Relaxed structures: CsCNO

Films of CsCNO were cut with (001), (010) or (100) faces. Each has the bulk's composition, and bare surfaces. The in-plane lattice was held at the bulk's, and all atoms relaxed.

The (001) surface of CsCNO (Pnma), 11.2 Å film, relaxed in PBEsol (VASP):
24
Lattice="7.7891 0 0 0 6.4347 0 0 0 22.5588" pbc="T T F"
O 0.871 1.609 6.28
C 1.82 1.609 7.044
Cs 5.849 1.609 7.356
Cs 2.838 4.826 7.682
N 5.857 4.826 7.667
N 2.755 1.609 7.804
C 6.877 4.826 8.298
O 0.124 4.826 8.953
N 6.364 1.609 10.32
O 3.243 4.826 10.633
Cs 1.607 1.609 10.881
C 5.46 1.609 11.107
C 2.329 4.826 11.452
Cs 6.183 4.826 11.678
O 4.547 1.609 11.925
N 1.425 4.826 12.239
O 7.665 1.609 13.606
C 0.912 1.609 14.261
N 5.035 4.826 14.755
N 1.932 1.609 14.892
Cs 4.951 1.609 14.877
Cs 1.94 4.826 15.203
C 5.97 4.826 15.515
O 6.918 4.826 16.279

The (010) surface of CsCNO (Pnma), 9.6 Å film, relaxed in PBEsol (VASP):
24
Lattice="7.4877 0 0 0 7.7891 0 0 0 19.4205" pbc="T T F"
O 4.628 0.49 6.092
O 6.604 4.385 6.092
C 3.845 1.404 6.327
C 7.387 5.298 6.327
Cs 0.093 1.447 6.46
Cs 3.651 5.342 6.46
N 3.084 2.297 6.578
N 0.66 6.192 6.578
N 6.847 1.507 9.71
Cs 3.819 2.341 9.71
C 0.123 2.434 9.71
O 0.909 3.371 9.71
N 4.385 5.402 9.71
Cs 7.413 6.235 9.71
C 3.62 6.329 9.71
O 2.835 7.265 9.71
N 3.084 2.297 12.842
N 0.66 6.192 12.842
Cs 0.093 1.447 12.96
Cs 3.651 5.342 12.96
C 3.845 1.404 13.094
C 7.387 5.298 13.094
O 4.628 0.49 13.329
O 6.604 4.385 13.329
